Relaxed structures: HfTi2Mo3N6

In HfTi2Mo3N6, every Hf atom was replaced by Zr or Nb. Each began in the structure of HfTi2Mo3N6, and the atoms and the lattice relaxed within its symmetry.

NbTi2Mo3N6 (P3m1), unstable to distortion according to a learned potential, relaxed in PBE:
{"group": "P3m1", "cell": {"a": 2.999, "c": 15.488}, "sites": [["Mo", "1a", 0, 0, 0.3412], ["Mo", "1c", "2/3", "1/3", 0.1614], ["Mo", "1c", "2/3", "1/3", 0.6591], ["N", "1a", 0, 0, 0.0784], ["N", "1a", 0, 0, 0.5752], ["N", "1b", "1/3", "2/3", 0.2516], ["N", "1b", "1/3", "2/3", 0.748], ["N", "1c", "2/3", "1/3", 0.4237], ["N", "1c", "2/3", "1/3", 0.9249], ["Nb", "1a", 0, 0, 0.8384], ["Ti", "1b", "1/3", "2/3", 0.4992], ["Ti", "1b", "1/3", "2/3", 0.9989]]}
